HfTa2S5Se (P3m1)

HfTa2S5Se was derived from HfZr2S5Se (P3m1; itself made from ZrS2 by substitution) by replacing Zr by Ta.

The geometry is from PBE+D3(BJ) (GPAW, 550 eV cutoff) under symmetry constraints.

Computing times, on virtual CPUs of a shared server
Method | k-points | One run
PBE+D3(BJ) (GPAW) | 10×10×2 | 1.9 min on 4 CPUs
r2SCAN+rVV10 (VASP) | 10×10×2 | not given
HSE06 (VASP) | 6×6×1 | not given
One run is the wall time to compute the 9-atom cell from scratch, at fixed geometry with those k-points, plus any analysis of its bands, orbitals and charges, which differs between methods.

The density of states is a broadened average over interpolated bands, and can be 20% or more from the value at the Fermi level itself. The formation energy's elemental references include the S8 molecule.

The crystal is trigonal (P3m1). Its primitive cell in POSCAR format:
HfTa2S5Se
1.0
2.9802 1.7206 0
-2.9802 1.7206 0
0 0 17.4719
S Se Ta Hf
5 1 2 1
Direct
0 0 0.7578
0.6667 0.3333 0.9147
0.6667 0.3333 0.582
0 0 0.0861
0.6667 0.3333 0.2411
0 0 0.4221
0.3333 0.6667 0.0003
0.3333 0.6667 0.3258
0.3333 0.6667 0.6701

Method | Formation energy (eV/atom) | Volume per atom (Å³) | Density of states at E_F (states/eV per atom)
PBE+D3(BJ) | −1.259 | 19.91 | 0.43

It has no band gap in PBE+D3(BJ), and the states at the Fermi level are mainly Ta d.